Relaxed structures from a DFT study of interstitial Pt in MgO (Fm-3m)

They can include metastable forms and reference structures, such as a clean host or a free molecule. Learned potentials proposed many of the starting structures, and made any amorphous part.

A periodic cell (Mg39O39Pt, charge +1, atomic moments summing to 0.9 μB), relaxed in r2SCAN:
79
Lattice="-6.306 4.204 6.306 -6.306 -6.306 4.204 6.306 4.204 6.306" pbc="T T T"
O -0.094 -0.082 2.04
Mg -2.173 0.022 2.024
O -2.092 -2.092 2.136
Mg -0.486 -0.467 4.039
Mg -4.229 -4.23 4.198
Mg -2.242 -2.237 4.212
O -4.231 -2.131 4.204
Mg -4.243 0.006 4.19
O -2.265 -0.012 4.188
Pt 1.063 1.065 4.189
O -4.226 2.133 4.197
Mg -2.227 2.153 4.186
O -0.337 2.446 4.19
Mg 2.612 2.599 4.342
O -0.009 0.003 6.218
Mg -6.378 -4.148 6.281
O -6.291 -2.066 6.284
O -2.09 -2.087 6.292
Mg -4.221 -2.049 6.295
Mg -6.281 0.01 6.287
O -4.206 0.024 6.292
Mg -2.138 0.049 6.292
O -6.273 2.107 6.29
Mg -4.202 2.116 6.297
O -2.13 2.124 6.306
Mg -0.047 2.196 6.302
O 2.221 2.214 6.34
O -4.17 -4.177 6.367
Mg -6.279 2.046 8.349
O -8.476 -2.02 8.395
Mg -6.337 -1.972 8.386
O -4.166 -1.929 8.395
Mg -1.938 -1.937 8.373
Mg -8.414 0.016 8.399
O -6.305 0.025 8.391
Mg -4.179 0.052 8.39
O -2.045 0.053 8.376
Mg 0.049 0.055 8.387
O -4.194 2.084 8.388
Mg -2.074 2.12 8.406
O 0.029 2.12 8.371
Mg 2.11 2.127 8.391
Mg -4.132 4.14 8.385
O -2.049 4.211 8.382
Mg 0.022 4.22 8.39
O 2.093 4.229 8.398
O -2.088 -2.082 10.449
Mg -12.595 -2.098 10.5
O -10.515 -2.091 10.521
Mg -8.412 -2.091 10.485
O -6.292 -2.054 10.503
Mg -4.207 -2.016 10.543
O -8.441 -0.023 10.516
Mg -6.308 -0.022 10.501
O -4.182 0.004 10.5
Mg -2.073 0.013 10.492
O 0.021 -0.01 10.512
O -6.32 1.959 10.496
Mg -4.148 2.001 10.505
O -2.01 2.05 10.497
Mg 0.025 2.09 10.498
O -3.841 3.89 10.497
Mg -1.952 4.183 10.501
O 0.046 4.202 10.49
O -1.915 6.347 10.499
Mg 0.063 6.329 10.497
Mg -8.347 -0.019 12.599
O -6.279 0.005 12.599
Mg -4.205 0.02 12.604
O -2.135 -0.002 12.58
Mg -6.265 2.078 12.597
O -4.194 2.096 12.607
Mg -2.089 2.117 12.599
Mg -4.107 4.178 12.609
O -2.046 4.235 12.617
Mg -2.007 6.313 12.662
Mg -4.205 2.143 14.7
O -6.255 2.16 14.688
O -4.201 4.244 14.684

A periodic cell (Mg39O39Pt, charge +3, atomic moments summing to 0.9 μB), relaxed in r2SCAN:
79
Lattice="-6.306 4.204 6.306 -6.306 -6.306 4.204 6.306 4.204 6.306" pbc="T T T"
O -2.06 -2.111 2.116
Mg -2.049 0.024 2.092
O 0.01 0.04 2.106
Mg -2.067 2.093 4.145
Mg -4.284 -4.178 4.192
O -4.209 -2.056 4.194
Mg -2.134 -2.046 4.188
Mg -4.109 0.048 4.241
O -2.056 0.027 4.199
Mg 0.027 0.089 4.193
O -4.18 2.138 4.182
O 0.002 2.164 4.234
Mg 2.055 2.142 4.265
Mg -2.419 4.003 6.018
Mg -6.307 0.049 6.244
Mg -6.309 -4.166 6.31
O -4.298 -4.139 6.33
O -6.305 -2.034 6.302
Mg -4.273 -1.987 6.293
O -2.094 -2.011 6.285
O -4.191 0.047 6.296
Mg -2.064 0.044 6.293
O 0.029 0.029 6.28
O -6.304 2.122 6.289
Mg -4.253 2.086 6.304
O -2.087 2.12 6.283
Mg 0.024 2.078 6.304
O 2.118 2.147 6.316
O -6.274 0.057 8.343
Mg -6.293 2.2 8.335
O -8.396 -2.063 8.355
Mg -6.283 -2.091 8.353
O -4.183 -2.048 8.405
Mg -2.065 -2.006 8.449
Mg -8.432 0.021 8.368
Mg -4.09 0.041 8.359
O -2.045 0.048 8.386
Mg 0.028 0.027 8.386
O -4.202 2.118 8.406
Mg -2.083 2.116 8.407
O 0.043 2.102 8.385
Mg 2.191 2.06 8.396
Mg -4.242 4.234 8.413
O -2.167 4.178 8.442
O 2.218 4.228 8.406
Mg 0.358 3.968 8.639
Pt -6.095 0.187 10.341
O -10.591 -2.103 10.484
Mg -4.08 -2.084 10.501
O -2.044 -2.081 10.505
Mg 0.002 -2.073 10.495
O -6.226 -1.98 10.504
O -3.962 0.02 10.504
Mg -1.989 0.044 10.506
O 0.015 0.031 10.496
Mg 0.011 2.095 10.543
O -6.276 2.192 10.466
Mg -4.09 2.189 10.491
O -2.043 2.155 10.499
Mg -2.09 4.247 10.513
O -4.191 4.258 10.505
O 0.04 4.261 10.504
O -2.088 6.361 10.507
Mg 0.024 6.356 10.54
O -8.574 -0.022 10.575
Mg -7.442 -1.064 11.634
O -6.208 0.061 12.512
Mg -4.079 0.043 12.607
O -2.043 0.039 12.607
O -4.192 2.127 12.563
Mg -2.08 2.147 12.588
Mg -6.283 2.193 12.612
Mg -4.181 4.233 12.591
O -2.081 4.247 12.597
Mg -2.078 6.335 12.604
Mg -8.755 0.343 12.842
Mg -4.259 2.134 14.623
O -6.304 2.12 14.672
O -4.191 4.211 14.696

A periodic cell (Mg80O80Pt, charge +4), relaxed in r2SCAN:
161
Lattice="-4.204 8.408 8.408 -8.408 8.408 -4.204 -4.204 -8.408 8.408" pbc="T T T"
Mg -8.42 6.321 -2.116
O -6.308 6.31 -2.11
O -8.4 8.404 -2.101
Mg -4.202 4.131 -0.064
Mg -6.384 6.306 -0.068
Mg -0.011 0.001 0.022
O -4.198 2.091 -0.014
Mg -2.101 2.084 0.004
Mg -8.413 4.223 -0.001
O -6.299 4.212 0.003
O -8.423 6.31 -0.009
Mg -8.427 8.402 -0.012
O -10.494 12.531 -0.012
Mg -4.486 6.033 1.828
Mg -6.287 0.005 2.11
O -4.208 -0.001 2.097
Mg -2.104 -0.004 2.1
O -10.528 2.092 2.095
Mg -8.42 2.099 2.111
O -6.322 2.086 2.089
Mg -4.211 2.065 2.097
O -2.098 2.076 2.1
Mg -6.385 4.131 2.105
Mg -10.512 4.228 2.115
O -8.433 4.193 2.094
O -4.197 4.155 2.084
O -10.522 6.31 2.111
Mg -8.447 6.298 2.094
O -6.361 6.311 2.082
Mg -10.508 8.403 2.087
O -8.434 8.406 2.099
Mg -6.422 8.412 2.09
O -10.519 10.492 2.112
Mg -8.43 10.502 2.096
Mg -10.532 12.526 2.174
Mg -12.534 8.415 4.132
Mg -6.289 -2.093 4.209
O -4.203 -2.093 4.206
Mg -2.106 -2.084 4.203
O -10.516 -0.001 4.213
Mg -8.411 0.008 4.212
O -6.314 -0.002 4.188
Mg -4.198 -0.003 4.192
O -2.106 -0.005 4.204
O -12.613 2.112 4.218
Mg -10.508 2.107 4.224
O -8.421 2.092 4.199
Mg -6.32 2.09 4.194
O -4.211 2.085 4.199
Mg -2.103 2.054 4.205
Mg -4.241 4.126 4.219
Mg -12.605 4.211 4.222
O -10.521 4.204 4.213
Mg -8.426 4.19 4.206
O -6.336 4.175 4.189
Mg -10.498 6.3 4.203
O -8.423 6.301 4.201
Mg -6.385 6.272 4.217
O -10.511 8.407 4.22
Mg -8.441 8.408 4.199
O -6.379 8.43 4.184
Mg -10.508 10.506 4.211
O -8.432 10.528 4.195
O -10.519 12.612 4.213
O -4.362 6.156 4.276
Mg -6.297 0.006 6.22
Mg -6.303 -4.193 6.295
O -4.208 -4.177 6.324
Mg -8.41 -2.103 6.282
O -6.302 -2.081 6.312
Mg -4.194 -2.095 6.299
Mg -10.517 0.002 6.293
O -8.388 0 6.309
O -4.216 -0.002 6.308
Mg -12.603 2.073 6.304
O -10.502 2.095 6.317
Mg -8.408 2.104 6.292
O -6.309 2.088 6.303
Mg -4.208 2.09 6.296
O -12.624 4.209 6.327
Mg -10.482 4.188 6.304
O -8.405 4.193 6.311
Mg -6.316 4.207 6.291
O -4.203 4.182 6.316
Mg -12.517 6.256 6.302
O -10.5 6.317 6.307
Mg -8.411 6.293 6.308
O -6.325 6.312 6.31
Mg -4.241 6.276 6.34
O -12.608 8.439 6.285
Mg -10.428 8.413 6.307
O -8.409 8.412 6.304
O -10.505 10.509 6.308
Mg -8.41 10.51 6.298
Mg -12.533 10.596 6.301
O -12.619 12.624 6.304
Mg -10.501 12.626 6.3
Mg -6.384 8.395 6.373
Mg -6.29 -2.15 8.339
Mg -8.447 0.006 8.334
Mg -6.296 2.18 8.332
O -14.656 8.473 8.321
O -6.31 -4.194 8.43
O -8.39 -2.091 8.37
O -4.227 -2.078 8.445
O -10.488 -0.015 8.432
O -6.285 0.015 8.426
O -12.592 2.072 8.411
Mg -10.491 2.08 8.403
O -8.378 2.07 8.438
O -4.217 2.089 8.424
Mg -12.501 4.086 8.401
O -10.479 4.182 8.411
Mg -8.4 4.218 8.401
O -6.306 4.209 8.414
Mg -4.209 4.215 8.409
O -12.504 6.314 8.399
Mg -10.459 6.302 8.416
O -8.405 6.309 8.405
Mg -6.316 6.314 8.408
O -4.207 6.311 8.399
O -10.505 8.414 8.392
Mg -8.408 8.407 8.422
O -6.306 8.41 8.407
O -12.625 10.506 8.385
Mg -10.499 10.512 8.409
Mg -12.521 8.432 8.463
Mg -14.696 10.611 8.461
Mg -14.307 5.937 8.695
Pt -6.194 0.112 10.422
Mg -6.298 -4.322 10.504
O -10.501 2.089 10.52
O -6.28 2.107 10.485
Mg -8.453 2.198 10.498
O -12.626 4.22 10.486
Mg -10.502 4.227 10.506
O -8.389 4.217 10.505
Mg -6.301 4.304 10.503
O -14.71 6.315 10.517
O -10.493 6.311 10.515
Mg -8.404 6.325 10.51
O -6.308 6.326 10.503
O -12.634 8.399 10.5
O -6.29 -2 10.568
O -8.301 -0.003 10.572
Mg -12.521 6.319 10.596
Mg -14.711 8.421 10.599
Mg -7.462 -1.18 11.826
Mg -10.617 2.209 12.601
O -8.402 2.209 12.599
Mg -12.631 4.223 12.615
O -10.524 4.232 12.604
O -6.307 4.219 12.595
Mg -8.411 4.259 12.616
Mg -14.723 6.306 12.63
O -12.613 6.314 12.621
Mg -8.761 0.393 12.883
O -8.402 0.014 14.718
O -10.494 2.1 14.693
O -12.604 4.203 14.706
Mg -8.404 2.195 14.799

A periodic cell (Mg80O80Pt, charge +2), relaxed in r2SCAN:
161
Lattice="-4.204 8.408 8.408 -8.408 8.408 -4.204 -4.204 -8.408 8.408" pbc="T T T"
Mg -8.411 6.309 -2.119
O -6.298 6.295 -2.142
O -8.402 8.398 -2.118
O -4.216 2.108 -0.013
Mg -2.103 2.105 -0.009
Mg -8.406 4.221 -0.01
O -6.302 4.219 -0.01
Mg -4.197 4.211 -0.004
Mg -10.492 6.29 -0.006
O -8.397 6.293 -0.02
Mg -6.303 6.313 -0.002
Mg -8.395 8.368 -0.015
Mg -11.021 12.087 1.847
O -4.153 0.035 2.098
Mg -2.081 -0.014 2.075
Mg -6.142 0.172 2.096
Mg -4.17 2.138 2.087
O -2.093 2.087 2.075
O -10.513 2.158 2.103
Mg -8.401 2.189 2.112
O -6.274 2.162 2.097
Mg -10.511 4.217 2.105
O -8.409 4.225 2.097
Mg -6.317 4.229 2.082
O -4.214 4.215 2.076
O -10.506 6.286 2.109
Mg -8.404 6.295 2.101
O -6.308 6.302 2.095
Mg -10.513 8.322 2.095
O -8.402 8.353 2.103
Mg -6.283 8.379 2.105
O -10.535 10.317 2.085
Mg -8.371 10.361 2.102
O -10.373 12.751 3.792
Mg -2.091 1.984 4.116
O -2.21 4.086 4.143
Mg -4.311 4.213 4.119
O -4.164 -2.106 4.223
O -6.292 0.015 4.179
Mg -4.183 -0.02 4.203
O -2.095 -0.045 4.183
O -10.504 0.063 4.223
Mg -10.519 2.143 4.221
O -8.411 2.149 4.227
Mg -6.323 2.123 4.207
O -4.215 2.088 4.23
Mg -12.612 4.198 4.209
O -10.517 4.218 4.226
Mg -8.422 4.221 4.212
O -6.342 4.21 4.188
O -12.612 6.292 4.217
Mg -10.508 6.291 4.217
O -8.426 6.302 4.223
Mg -6.337 6.315 4.196
O -4.252 6.303 4.184
Mg -12.613 8.377 4.217
O -10.524 8.367 4.224
Mg -8.408 8.376 4.22
O -6.319 8.402 4.208
Mg -10.485 10.413 4.177
O -12.581 10.522 4.172
O -8.416 10.472 4.214
Mg -6.195 -2.11 4.293
Mg -8.416 0.121 4.296
Mg -12.624 6.285 6.248
O -12.561 12.618 6.238
Mg -6.29 -4.208 6.324
O -4.198 -4.199 6.316
Mg -8.398 -2.088 6.31
O -6.292 -2.111 6.334
Mg -4.189 -2.125 6.328
O -4.232 -0.058 6.313
Mg -10.516 0.021 6.323
O -8.413 0.017 6.335
Mg -6.336 -0.034 6.323
Mg -4.364 1.932 6.313
Mg -12.602 2.082 6.291
O -10.513 2.113 6.324
Mg -8.425 2.118 6.335
O -6.352 2.069 6.312
O -12.617 4.215 6.347
Mg -10.504 4.203 6.325
O -8.423 4.214 6.318
Mg -6.378 4.2 6.296
O -4.382 4.176 6.282
Mg -8.418 6.31 6.321
O -6.35 6.318 6.305
Mg -4.339 6.347 6.298
Mg -10.518 8.392 6.327
O -8.433 8.407 6.321
Mg -6.328 8.434 6.304
Mg -12.601 10.527 6.287
O -10.512 10.545 6.261
Mg -8.41 10.503 6.301
O -8.427 12.619 6.272
O -10.557 6.302 6.375
O -12.607 8.375 6.353
Mg -10.494 12.634 6.368
Mg -4.223 -8.378 8.392
O -4.207 -6.285 8.414
O -6.309 -4.202 8.416
O -8.402 -2.103 8.402
Mg -6.309 -2.108 8.415
O -10.503 -0.02 8.404
Mg -8.404 -0.001 8.419
O -6.29 -0.004 8.423
O -12.614 2.04 8.39
Mg -10.487 2.073 8.426
O -8.399 2.097 8.419
Mg -6.324 2.097 8.418
Mg -12.555 4.071 8.392
O -10.479 4.203 8.414
Mg -8.391 4.197 8.413
O -6.321 4.199 8.403
Mg -4.279 4.23 8.368
O -8.39 6.313 8.415
Mg -6.32 6.315 8.405
O -4.231 6.307 8.403
O -14.703 8.448 8.399
O -10.537 8.399 8.441
Mg -8.387 8.414 8.4
O -6.311 8.415 8.399
Mg -12.633 8.505 8.438
Mg -10.506 10.542 8.397
O -12.595 10.553 8.39
O -14.693 12.618 8.392
Mg -10.433 6.282 8.451
O -12.742 6.172 8.813
Mg -6.312 -4.216 10.508
Mg -8.421 -2.096 10.494
O -6.284 -2.108 10.546
O -8.384 -0.019 10.515
Mg -6.301 0.009 10.517
O -10.446 2.031 10.514
Mg -8.382 2.078 10.515
O -6.277 2.105 10.497
O -12.29 3.871 10.513
Mg -10.372 4.164 10.52
O -8.361 4.194 10.514
Mg -6.293 4.202 10.498
Pt -13.657 5.259 10.508
O -10.329 6.336 10.536
Mg -8.333 6.311 10.522
O -6.287 6.298 10.5
O -15.032 6.641 10.506
Mg -14.747 8.559 10.511
O -12.584 8.602 10.529
Mg -12.097 6.833 10.774
Mg -6.427 -2.042 12.592
Mg -8.427 0.023 12.62
Mg -10.488 2.081 12.606
O -8.392 2.11 12.61
Mg -6.302 2.135 12.598
Mg -12.489 4.147 12.633
O -10.459 4.208 12.633
Mg -8.373 4.196 12.622
Mg -14.766 6.439 12.628
O -12.501 6.425 12.677
O -8.468 0.072 14.712
O -10.53 2.122 14.712
Mg -8.428 2.132 14.713

A periodic cell (Mg80O80Pt), relaxed in r2SCAN:
161
Lattice="-4.204 8.408 8.408 -8.408 8.408 -4.204 -4.204 -8.408 8.408" pbc="T T T"
Mg -8.409 6.313 -2.107
O -6.311 6.306 -2.124
O -8.405 8.402 -2.116
O -4.197 2.116 -0.007
Mg -2.098 2.106 -0.008
O -10.509 4.211 0.009
Mg -8.411 4.212 -0.002
O -6.31 4.214 -0.013
Mg -4.206 4.209 -0.013
Mg -10.498 6.304 0.002
O -8.408 6.304 -0.006
Mg -6.309 6.308 -0.012
O -10.505 8.392 -0.004
Mg -8.404 8.393 -0.014
O -4.155 0.034 2.102
Mg -2.083 0.008 2.092
Mg -6.161 0.146 2.087
O -10.512 2.146 2.103
Mg -4.165 2.141 2.095
O -2.091 2.087 2.073
Mg -8.396 2.167 2.099
O -6.275 2.154 2.099
Mg -10.511 4.213 2.107
O -8.404 4.22 2.098
Mg -6.298 4.223 2.09
O -4.219 4.213 2.069
O -10.504 6.296 2.109
Mg -8.399 6.302 2.098
O -6.308 6.304 2.087
Mg -10.515 8.351 2.106
O -8.403 8.37 2.1
O -10.554 10.348 2.118
Mg -8.384 10.39 2.095
Mg -10.973 12.147 2.38
O -2.189 4.114 4.074
O -4.169 -2.099 4.226
O -10.499 0.042 4.217
O -6.29 0.019 4.191
Mg -4.181 -0.004 4.201
Mg -10.519 2.131 4.214
O -8.408 2.142 4.22
Mg -6.313 2.125 4.2
O -4.223 2.083 4.217
Mg -2.099 2.085 4.181
Mg -12.61 4.206 4.208
O -10.504 4.213 4.205
Mg -8.408 4.218 4.205
O -6.318 4.208 4.196
Mg -4.218 4.206 4.179
O -12.604 6.302 4.213
Mg -10.498 6.3 4.215
O -8.402 6.303 4.199
Mg -6.316 6.308 4.188
O -4.244 6.305 4.175
O -10.511 8.375 4.22
Mg -8.4 8.388 4.214
O -6.313 8.404 4.202
O -8.421 10.477 4.218
Mg -6.207 -2.108 4.302
Mg -8.418 0.107 4.3
Mg -10.507 10.411 4.296
O -10.635 12.49 4.316
Mg -6.314 -4.205 6.311
O -4.201 -4.196 6.316
Mg -8.411 -2.095 6.324
O -6.283 -2.105 6.344
Mg -4.19 -2.115 6.335
Mg -10.519 0.003 6.308
O -8.415 0.028 6.341
Mg -6.334 -0.024 6.324
O -4.231 -0.045 6.31
Mg -4.341 1.965 6.293
Mg -12.608 2.094 6.294
O -10.508 2.109 6.311
Mg -8.425 2.119 6.333
O -6.35 2.076 6.308
O -12.596 4.199 6.29
Mg -10.496 4.212 6.304
O -8.407 4.209 6.306
Mg -6.358 4.198 6.305
O -4.363 4.161 6.32
Mg -12.594 6.317 6.288
O -10.476 6.309 6.29
Mg -8.405 6.315 6.306
O -6.338 6.313 6.302
Mg -4.32 6.333 6.294
O -12.606 8.435 6.284
Mg -10.505 8.393 6.33
O -8.407 8.412 6.309
Mg -6.322 8.436 6.3
Mg -12.619 10.509 6.314
O -10.514 10.485 6.337
Mg -8.407 10.518 6.306
O -12.647 12.612 6.334
Mg -10.524 12.607 6.318
Mg -12.564 4.161 8.347
O -12.515 6.402 8.278
O -4.203 -6.293 8.406
O -6.307 -4.201 8.403
O -8.412 -2.102 8.399
Mg -6.305 -2.103 8.417
O -10.509 -0.012 8.402
Mg -8.413 0 8.417
O -6.311 -0.003 8.411
Mg -4.212 -0.016 8.419
O -12.611 2.057 8.38
Mg -10.504 2.094 8.421
O -8.405 2.103 8.417
Mg -6.328 2.094 8.419
O -4.228 2.085 8.389
O -10.465 4.21 8.387
Mg -8.402 4.21 8.409
O -6.337 4.203 8.424
Mg -10.487 6.315 8.394
O -8.392 6.318 8.407
Mg -6.319 6.319 8.409
O -4.239 6.297 8.417
Mg -12.603 8.431 8.39
O -10.477 8.437 8.431
Mg -8.386 8.422 8.397
O -6.306 8.414 8.402
O -12.607 10.532 8.407
Mg -10.503 10.53 8.401
Mg -4.303 4.209 8.496
Pt -13.656 5.264 10.331
Mg -6.306 -4.208 10.485
Mg -8.412 -2.104 10.496
O -6.307 -2.093 10.492
Mg -10.487 -0.021 10.51
O -8.392 -0.016 10.509
Mg -6.3 0.008 10.504
O -10.439 2.029 10.512
Mg -8.392 2.08 10.517
O -6.305 2.108 10.506
O -12.278 3.869 10.476
Mg -10.393 4.184 10.508
O -8.377 4.205 10.52
Mg -6.319 4.204 10.53
Mg -8.351 6.323 10.513
O -6.3 6.31 10.513
O -10.346 6.354 10.532
O -15.047 6.648 10.475
Mg -14.735 8.534 10.501
O -12.565 8.579 10.529
Mg -12.138 6.785 10.808
Mg -6.346 -2.053 12.549
Mg -8.414 0.01 12.62
O -6.299 0.048 12.586
Mg -10.51 2.102 12.599
O -8.401 2.114 12.614
Mg -6.303 2.12 12.603
Mg -12.605 4.194 12.57
O -10.478 4.219 12.629
Mg -8.39 4.2 12.628
Mg -14.727 6.321 12.569
O -12.49 6.434 12.733
O -8.479 0.079 14.712
O -10.527 2.125 14.709
Mg -8.43 2.128 14.713
O -12.621 4.211 14.694
Mg -8.409 0.008 16.798

A periodic cell (Mg80O80Pt, charge +1, atomic moments summing to 0.9 μB), relaxed in r2SCAN:
161
Lattice="-4.204 8.408 8.408 -8.408 8.408 -4.204 -4.204 -8.408 8.408" pbc="T T T"
Mg -8.411 6.309 -2.116
O -6.311 6.305 -2.13
O -8.406 8.401 -2.117
O -4.206 2.112 -0.009
Mg -2.102 2.108 -0.007
O -10.497 4.212 -0.004
Mg -8.404 4.216 -0.016
O -6.305 4.217 -0.023
Mg -4.206 4.207 -0.012
Mg -10.494 6.299 -0.001
O -8.405 6.3 -0.014
Mg -6.312 6.305 -0.013
Mg -8.401 8.38 -0.014
O -4.151 0.036 2.099
Mg -2.083 -0.001 2.086
Mg -6.138 0.176 2.066
Mg -4.167 2.142 2.091
O -2.093 2.094 2.086
O -10.513 2.154 2.103
Mg -8.399 2.181 2.098
O -6.274 2.163 2.094
Mg -10.509 4.218 2.106
O -8.405 4.224 2.096
Mg -6.307 4.227 2.084
O -4.212 4.213 2.082
O -10.504 6.297 2.112
Mg -8.403 6.301 2.098
O -6.31 6.303 2.088
Mg -10.515 8.349 2.104
O -8.404 8.367 2.099
Mg -6.285 8.384 2.102
O -10.544 10.358 2.098
Mg -8.372 10.382 2.096
Mg -10.925 12.192 2.099
O -10.536 12.587 4.129
O -4.162 -2.103 4.228
O -10.502 0.048 4.22
O -6.319 -0.011 4.166
Mg -4.185 -0.013 4.201
O -2.097 -0.025 4.195
Mg -2.105 2.035 4.163
Mg -10.523 2.142 4.216
Mg -6.32 2.123 4.2
O -4.23 2.076 4.215
O -8.411 2.151 4.226
O -2.204 4.098 4.171
Mg -12.613 4.204 4.212
O -10.51 4.218 4.215
Mg -8.412 4.224 4.207
O -6.327 4.21 4.193
Mg -4.266 4.201 4.161
O -12.608 6.299 4.224
Mg -10.505 6.302 4.221
O -8.413 6.306 4.209
Mg -6.329 6.314 4.191
O -4.253 6.307 4.177
Mg -12.615 8.389 4.219
O -10.516 8.383 4.216
Mg -8.406 8.39 4.214
O -6.316 8.406 4.203
Mg -10.504 10.445 4.226
O -8.414 10.48 4.208
Mg -6.176 -2.132 4.33
Mg -8.441 0.137 4.328
Mg -6.305 -4.211 6.323
O -4.201 -4.195 6.317
Mg -8.411 -2.098 6.335
O -6.286 -2.107 6.347
Mg -4.182 -2.116 6.343
Mg -10.524 0.007 6.318
O -8.415 0.023 6.344
Mg -6.332 -0.025 6.329
O -4.233 -0.043 6.308
Mg -4.33 1.972 6.303
Mg -12.606 2.081 6.287
O -10.509 2.11 6.315
Mg -8.421 2.127 6.339
O -6.344 2.073 6.303
O -12.611 4.194 6.311
Mg -10.494 4.209 6.306
O -8.411 4.214 6.311
Mg -6.358 4.202 6.302
O -4.349 4.17 6.298
Mg -12.613 6.299 6.298
O -10.512 6.308 6.325
Mg -8.412 6.315 6.312
O -6.34 6.317 6.301
Mg -4.325 6.347 6.294
O -12.607 8.406 6.315
Mg -10.511 8.401 6.319
O -8.417 8.413 6.311
Mg -6.326 8.437 6.301
Mg -12.611 10.513 6.3
O -10.514 10.515 6.293
Mg -8.409 10.513 6.301
O -12.608 12.613 6.285
Mg -10.511 12.62 6.287
O -8.417 12.615 6.284
Mg -12.534 4.085 8.336
O -4.207 -6.291 8.41
O -6.309 -4.203 8.415
O -8.411 -2.104 8.402
Mg -6.306 -2.107 8.422
O -10.507 -0.016 8.403
Mg -8.408 -0.001 8.42
O -6.303 -0.004 8.417
O -12.611 2.046 8.383
Mg -10.488 2.078 8.422
O -8.399 2.102 8.416
Mg -6.319 2.098 8.416
O -4.209 2.092 8.387
O -10.47 4.203 8.394
Mg -8.392 4.208 8.409
O -6.32 4.202 8.408
Mg -4.264 4.212 8.423
O -12.599 6.321 8.385
Mg -10.477 6.303 8.42
O -8.392 6.317 8.408
Mg -6.316 6.316 8.404
O -4.232 6.307 8.404
Mg -12.616 8.448 8.413
O -10.501 8.425 8.428
Mg -8.384 8.418 8.392
O -6.308 8.418 8.401
O -12.602 10.538 8.396
Mg -10.507 10.544 8.384
Pt -13.542 5.376 10.276
Mg -6.313 -4.213 10.509
Mg -8.427 -2.101 10.488
O -6.31 -2.106 10.512
O -8.391 -0.016 10.51
Mg -6.301 0.014 10.504
O -10.442 2.032 10.511
Mg -8.385 2.082 10.514
O -6.293 2.107 10.501
O -12.282 3.883 10.486
Mg -10.379 4.178 10.511
O -8.366 4.2 10.515
Mg -6.3 4.203 10.508
O -10.329 6.341 10.53
Mg -8.338 6.318 10.513
O -6.292 6.307 10.505
O -15.028 6.644 10.481
Mg -14.74 8.548 10.504
O -12.58 8.598 10.525
Mg -12.054 6.872 10.932
Mg -6.421 -2.022 12.537
Mg -8.427 0.025 12.618
O -6.303 0.046 12.59
Mg -10.501 2.096 12.602
O -8.399 2.114 12.611
Mg -6.3 2.128 12.598
Mg -12.566 4.17 12.599
O -10.472 4.215 12.631
Mg -8.376 4.195 12.624
Mg -14.75 6.359 12.595
O -12.529 6.395 12.737
O -8.474 0.076 14.711
O -10.528 2.123 14.711
Mg -8.429 2.132 14.713
Mg -8.417 0.017 16.798
